Magnetic moments of RbMnNiF6 (Imma)

The starting structure is that of CsMnCrF6 (Imma), with Cs replaced by Rb, and Cr replaced by Ni.

Method
VASP relaxed the atoms and the lattice in PBE+U, with PBE PAW potentials (F, Mn_pv, Ni_pv, Rb_sv), a 520 eV cutoff, Gaussian smearing of 0.05 eV, U = 3.9 eV on Mn d, U = 6.2 eV on Ni d and 4×4×4 k-points along the computed cell's own vectors. r2SCAN was run once at that geometry, with no U, from the same starting spins. The spins are collinear and spin–orbit coupling is left out, so no moment has an orbital part. An atom's moment is the part within a sphere round it, so the atoms' moments needn't add up to the cell's. In a test, such moments on V to Ni lay typically 0.2 to 0.4 μB from measured ordered moments. In a test, a search of spin orders like the one below ended with antiparallel spins for three in four known antiferromagnets, and with parallel ones for seven in eight ferromagnets.

Computing times, on virtual CPUs of a shared server
Method | k-points | Work | Runs | Total CPU time
PBE+U (VASP) | 4×4×4 | 1 cell of 18 atoms, relaxed | 12 | 14 h
r2SCAN (VASP) | 4×4×4 | 1 cell of 18 atoms, fixed geometry | 1 | 2.4 h
A total includes any relaxation, mostly from another method's geometry, and further runs for band edges, spin states, other properties or references, whose cells and meshes can differ.

The PBE+U formation energy is against the pure elements, each relaxed by the same method but with no U on Mn or Ni. It includes the fitted corrections of Wang et al. (2021) that the Materials Project uses: −0.462 eV for each F, −1.668 eV for each Mn and −2.541 eV for each Ni. In a test on known compounds, such values lay typically 0.05 eV per atom from measured enthalpies, and over 0.18 in one case of ten. It doesn't show whether the crystal is stable against other compounds.

Results
Net spin moment of the 18-atom cell: PBE+U gives 4.00 μB, r2SCAN gives 4.00 μB
Formation energy: PBE+U gives −2.740 eV/atom
Volume: PBE+U gives 15.73 Å³ per atom

In PBE+U the state given has antiparallel spins that don't cancel, and a gap at the computed k-points. Its spins started with sizes of 5 μB on Mn and 1 μB on Ni. The crystal was first relaxed from a start with parallel spins, and two other patterns of signs were then tried at that geometry. The lower lay 4 meV per atom of Mn or Ni below the first state, so it was relaxed in its turn and is the one given. The first had parallel spins, with a net moment of 12.00 μB for this cell. So small a difference leaves the true order open. The relaxation kept the symmetry of the atoms and their starting spins. Any distortions of under 0.02 Å were then averaged out.

Structure
The crystal is orthorhombic (Imma). Its 18-atom cell in POSCAR format:
RbMnNiF6
1.0
-3.6027 3.8588 5.0917
3.6027 -3.8588 5.0917
3.6027 3.8588 -5.0917
F Mn Ni Rb
12 2 2 2
Direct
0.5797 0.3297 0.25
0.1691 0.9191 0.25
0.5664 0.3121 0.6354
0.1767 0.931 0.8646
0.1767 0.3121 0.2457
0.5664 0.931 0.2543
0.4203 0.6703 0.75
0.8309 0.0809 0.75
0.4336 0.6879 0.3646
0.8233 0.069 0.1354
0.8233 0.6879 0.7543
0.4336 0.069 0.7457
0 0 0
0.5 0 0.5
0.5 0 0
0.5 0.5 0.5
0.1317 0.3817 0.75
0.8683 0.6183 0.25

Spin moments in μB, in the same order of atoms:
PBE+U: 0.04 0.00 0.02 0.01 0.01 0.02 0.04 0.00 0.02 0.01 0.01 0.02 3.84 −3.79 1.84 1.84 0.00 0.00
r2SCAN: 0.07 0.00 0.02 0.04 0.04 0.02 0.07 0.00 0.02 0.04 0.04 0.02 3.78 −3.72 1.76 1.76 0.00 0.00